Relaxed structures: Y4CoCuS2

Biaxial strain was applied to Y4CoCuS2 in the (001) plane. Positive strain is tensile. Indices refer to the conventional cell of the ordered crystal (Amm2). The atoms and the rest of the lattice relaxed, so that the only stress is the imposed one.

Y4CoCuS2 (Amm2), relaxed in PBEsol (GPAW):
{"group": "Amm2", "cell": {"a": 3.909, "b": 3.797, "c": 21.883}, "sites": [["Co", "2b", 0.5, 0, 0.4679], ["Cu", "2a", 0, 0, 0.5355], ["S", "2a", 0, 0, 0.8079], ["S", "2b", 0.5, 0, 0.1912], ["Y", "2a", 0, 0, 0.685], ["Y", "2a", 0, 0, 0.9319], ["Y", "2b", 0.5, 0, 0.0662], ["Y", "2b", 0.5, 0, 0.3144]]}

Y4CoCuS2 (Amm2), relaxed in WC (SIESTA):
{"group": "Amm2", "cell": {"a": 3.918, "b": 3.801, "c": 21.86}, "sites": [["Co", "2b", 0.5, 0, 0.4676], ["Cu", "2a", 0, 0, 0.5357], ["S", "2a", 0, 0, 0.8077], ["S", "2b", 0.5, 0, 0.1915], ["Y", "2a", 0, 0, 0.6842], ["Y", "2a", 0, 0, 0.9322], ["Y", "2b", 0.5, 0, 0.0659], ["Y", "2b", 0.5, 0, 0.3153]]}

Y4CoCuS2 (Amm2), -3% biaxial strain in the (001) plane, relaxed in r2SCAN (VASP):
{"group": "Amm2", "cell": {"a": 3.836, "b": 3.733, "c": 22.633}, "sites": [["Co", "2a", 0, 0, 0.5325], ["Cu", "2b", 0.5, 0, 0.4649], ["S", "2a", 0, 0, 0.8082], ["S", "2b", 0.5, 0, 0.1925], ["Y", "2a", 0, 0, 0.6862], ["Y", "2a", 0, 0, 0.9323], ["Y", "2b", 0.5, 0, 0.0689], ["Y", "2b", 0.5, 0, 0.3144]]}

Y4CoCuS2 (Amm2), -3% biaxial strain in the (001) plane, relaxed in PBEsol (GPAW):
{"group": "Amm2", "cell": {"a": 3.792, "b": 3.684, "c": 22.357}, "sites": [["Co", "2b", 0.5, 0, 0.4673], ["Cu", "2a", 0, 0, 0.5352], ["S", "2a", 0, 0, 0.8083], ["S", "2b", 0.5, 0, 0.191], ["Y", "2a", 0, 0, 0.6874], ["Y", "2a", 0, 0, 0.9306], ["Y", "2b", 0.5, 0, 0.0682], ["Y", "2b", 0.5, 0, 0.312]]}

Y4CoCuS2 (Amm2), -3% biaxial strain in the (001) plane, relaxed in WC (SIESTA):
{"group": "Amm2", "cell": {"a": 3.801, "b": 3.688, "c": 22.326}, "sites": [["Co", "2b", 0.5, 0, 0.467], ["Cu", "2a", 0, 0, 0.5353], ["S", "2a", 0, 0, 0.808], ["S", "2b", 0.5, 0, 0.1913], ["Y", "2a", 0, 0, 0.6866], ["Y", "2a", 0, 0, 0.9309], ["Y", "2b", 0.5, 0, 0.068], ["Y", "2b", 0.5, 0, 0.3129]]}

Y4CoCuS2 (Amm2), -1.5% biaxial strain in the (001) plane, relaxed in r2SCAN (VASP):
{"group": "Amm2", "cell": {"a": 3.895, "b": 3.791, "c": 22.378}, "sites": [["Co", "2a", 0, 0, 0.5321], ["Cu", "2b", 0.5, 0, 0.4646], ["S", "2a", 0, 0, 0.8082], ["S", "2b", 0.5, 0, 0.1927], ["Y", "2a", 0, 0, 0.6851], ["Y", "2a", 0, 0, 0.9333], ["Y", "2b", 0.5, 0, 0.0682], ["Y", "2b", 0.5, 0, 0.3156]]}

Y4CoCuS2 (Amm2), -1.5% biaxial strain in the (001) plane, relaxed in PBEsol (GPAW):
{"group": "Amm2", "cell": {"a": 3.85, "b": 3.741, "c": 22.107}, "sites": [["Co", "2b", 0.5, 0, 0.4676], ["Cu", "2a", 0, 0, 0.5355], ["S", "2a", 0, 0, 0.808], ["S", "2b", 0.5, 0, 0.1911], ["Y", "2a", 0, 0, 0.6861], ["Y", "2a", 0, 0, 0.9313], ["Y", "2b", 0.5, 0, 0.0671], ["Y", "2b", 0.5, 0, 0.3132]]}

Y4CoCuS2 (Amm2), -1.5% biaxial strain in the (001) plane, relaxed in WC (SIESTA):
{"group": "Amm2", "cell": {"a": 3.86, "b": 3.745, "c": 22.081}, "sites": [["Co", "2b", 0.5, 0, 0.4674], ["Cu", "2a", 0, 0, 0.5356], ["S", "2a", 0, 0, 0.8078], ["S", "2b", 0.5, 0, 0.1913], ["Y", "2a", 0, 0, 0.6853], ["Y", "2a", 0, 0, 0.9316], ["Y", "2b", 0.5, 0, 0.0669], ["Y", "2b", 0.5, 0, 0.3141]]}

Y4CoCuS2 (Amm2), +1.5% biaxial strain in the (001) plane, relaxed in r2SCAN (VASP):
{"group": "Amm2", "cell": {"a": 4.014, "b": 3.906, "c": 21.905}, "sites": [["Co", "2a", 0, 0, 0.5315], ["Cu", "2b", 0.5, 0, 0.4647], ["S", "2a", 0, 0, 0.808], ["S", "2b", 0.5, 0, 0.193], ["Y", "2a", 0, 0, 0.6828], ["Y", "2a", 0, 0, 0.9351], ["Y", "2b", 0.5, 0, 0.0672], ["Y", "2b", 0.5, 0, 0.3178]]}

Y4CoCuS2 (Amm2), +1.5% biaxial strain in the (001) plane, relaxed in PBEsol (GPAW):
{"group": "Amm2", "cell": {"a": 3.968, "b": 3.855, "c": 21.664}, "sites": [["Co", "2b", 0.5, 0, 0.4683], ["Cu", "2a", 0, 0, 0.5354], ["S", "2a", 0, 0, 0.8077], ["S", "2b", 0.5, 0, 0.1914], ["Y", "2a", 0, 0, 0.6839], ["Y", "2a", 0, 0, 0.9324], ["Y", "2b", 0.5, 0, 0.0653], ["Y", "2b", 0.5, 0, 0.3156]]}

Y4CoCuS2 (Amm2), +1.5% biaxial strain in the (001) plane, relaxed in WC (SIESTA):
{"group": "Amm2", "cell": {"a": 3.977, "b": 3.859, "c": 21.652}, "sites": [["Co", "2b", 0.5, 0, 0.4679], ["Cu", "2a", 0, 0, 0.5355], ["S", "2a", 0, 0, 0.8076], ["S", "2b", 0.5, 0, 0.1916], ["Y", "2a", 0, 0, 0.6833], ["Y", "2a", 0, 0, 0.9327], ["Y", "2b", 0.5, 0, 0.0651], ["Y", "2b", 0.5, 0, 0.3164]]}

Y4CoCuS2 (Amm2), +3% biaxial strain in the (001) plane, relaxed in r2SCAN (VASP):
{"group": "Amm2", "cell": {"a": 4.073, "b": 3.964, "c": 21.658}, "sites": [["Co", "2b", 0.5, 0, 0.4688], ["Cu", "2a", 0, 0, 0.5349], ["S", "2a", 0, 0, 0.807], ["S", "2b", 0.5, 0, 0.1922], ["Y", "2a", 0, 0, 0.681], ["Y", "2a", 0, 0, 0.9334], ["Y", "2b", 0.5, 0, 0.0641], ["Y", "2b", 0.5, 0, 0.3187]]}

Y4CoCuS2 (Amm2), +3% biaxial strain in the (001) plane, relaxed in PBEsol (GPAW):
{"group": "Amm2", "cell": {"a": 4.026, "b": 3.912, "c": 21.446}, "sites": [["Co", "2b", 0.5, 0, 0.4686], ["Cu", "2a", 0, 0, 0.5351], ["S", "2a", 0, 0, 0.8076], ["S", "2b", 0.5, 0, 0.1915], ["Y", "2a", 0, 0, 0.6828], ["Y", "2a", 0, 0, 0.9329], ["Y", "2b", 0.5, 0, 0.0645], ["Y", "2b", 0.5, 0, 0.3169]]}

Y4CoCuS2 (Amm2), +3% biaxial strain in the (001) plane, relaxed in WC (SIESTA):
{"group": "Amm2", "cell": {"a": 4.036, "b": 3.916, "c": 21.438}, "sites": [["Co", "2b", 0.5, 0, 0.4683], ["Cu", "2a", 0, 0, 0.5351], ["S", "2a", 0, 0, 0.8075], ["S", "2b", 0.5, 0, 0.1917], ["Y", "2a", 0, 0, 0.6822], ["Y", "2a", 0, 0, 0.9333], ["Y", "2b", 0.5, 0, 0.0642], ["Y", "2b", 0.5, 0, 0.3176]]}

Y4CoCuS2 (Amm2), +3% biaxial strain in the (001) plane, other dimensions held, relaxed in r2SCAN (VASP):
{"group": "Amm2", "cell": {"a": 4.073, "b": 3.964, "c": 22.149}, "sites": [["Co", "2b", 0.5, 0, 0.4701], ["Cu", "2a", 0, 0, 0.5345], ["S", "2a", 0, 0, 0.807], ["S", "2b", 0.5, 0, 0.1919], ["Y", "2a", 0, 0, 0.6825], ["Y", "2a", 0, 0, 0.9329], ["Y", "2b", 0.5, 0, 0.0645], ["Y", "2b", 0.5, 0, 0.3166]]}

Y4CoCuS2 (Amm2), +3% biaxial strain in the (001) plane, other dimensions held, relaxed in PBEsol (GPAW):
{"group": "Amm2", "cell": {"a": 4.026, "b": 3.912, "c": 21.874}, "sites": [["Co", "2b", 0.5, 0, 0.4697], ["Cu", "2a", 0, 0, 0.5347], ["S", "2a", 0, 0, 0.8077], ["S", "2b", 0.5, 0, 0.1912], ["Y", "2a", 0, 0, 0.6842], ["Y", "2a", 0, 0, 0.9326], ["Y", "2b", 0.5, 0, 0.0649], ["Y", "2b", 0.5, 0, 0.3151]]}

Y4CoCuS2 (Amm2), +3% biaxial strain in the (001) plane, other dimensions held, relaxed in WC (SIESTA):
{"group": "Amm2", "cell": {"a": 4.036, "b": 3.916, "c": 21.861}, "sites": [["Co", "2b", 0.5, 0, 0.4693], ["Cu", "2a", 0, 0, 0.5347], ["S", "2a", 0, 0, 0.8076], ["S", "2b", 0.5, 0, 0.1914], ["Y", "2a", 0, 0, 0.6836], ["Y", "2a", 0, 0, 0.9329], ["Y", "2b", 0.5, 0, 0.0646], ["Y", "2b", 0.5, 0, 0.3159]]}
